ThNi4Al8 (I4/mmm)

ThNi4Al8 was modelled from ThCu4Al8 (I4/mmm) by replacing Cu by Ni.

PBEsol: plane-wave DFT, gave the structure
PET-OMat-S: machine-learned potential, relaxed for itself

Computing times, on virtual CPUs of a shared Intel Xeon (Granite Rapids) server
Method | k-points | One run
PBEsol | 6×6×6 | 62 s on 1 CPU
r2SCAN | 6×6×6 | 40 s on 1 CPU
PET-OMat-S | n/a | under 1 s on 1 CPU
One run is the wall time to compute the 13-atom cell from scratch, at fixed geometry with those k-points, plus any analysis of its bands, orbitals and charges, which differs between methods.

The properties listed below are for a state with no moment on Ni. The density of states is a broadened average over interpolated bands, and can be 20% or more from the value at the Fermi level itself.

The crystal is tetragonal (I4/mmm). Its primitive cell in extended XYZ format, in Å:
13
Lattice="-4.315 4.315 2.5316 4.315 -4.315 2.5316 4.315 4.315 -2.5316" pbc="T T T"
Al 2.987 0 0
Al 5.643 0 0
Al 0 5.643 0
Al 0 2.987 0
Al 2.383 4.315 0
Al 1.932 0 2.532
Al 0 1.932 2.532
Al 4.315 2.383 0
Ni 2.158 2.158 -1.266
Ni 2.158 2.158 1.266
Ni -2.158 2.158 1.266
Ni 2.158 -2.158 1.266
Th 0 0 0

At 0 K, PBEsol finds no imaginary vibration at the zone centre.

Formation energy (eV/atom): PBEsol gives −0.562, PET-OMat-S gives −0.557
Volume per atom (Å³): PBEsol gives 14.50, PET-OMat-S gives 14.85
Bulk modulus (GPa): PBEsol gives 135, PET-OMat-S gives 121
Density of states within 0.4 eV of E_F (states/eV per atom): PBEsol gives 0.38
Shear modulus (GPa): PBEsol gives 87, PET-OMat-S gives 79
Debye temperature from elasticity (K): PBEsol gives 515, PET-OMat-S gives 493
Highest phonon at Γ (cm⁻¹): PBEsol gives 381, PET-OMat-S gives 368

It has no band gap in PBEsol, and the states at the Fermi level are mainly Ni d and Al p.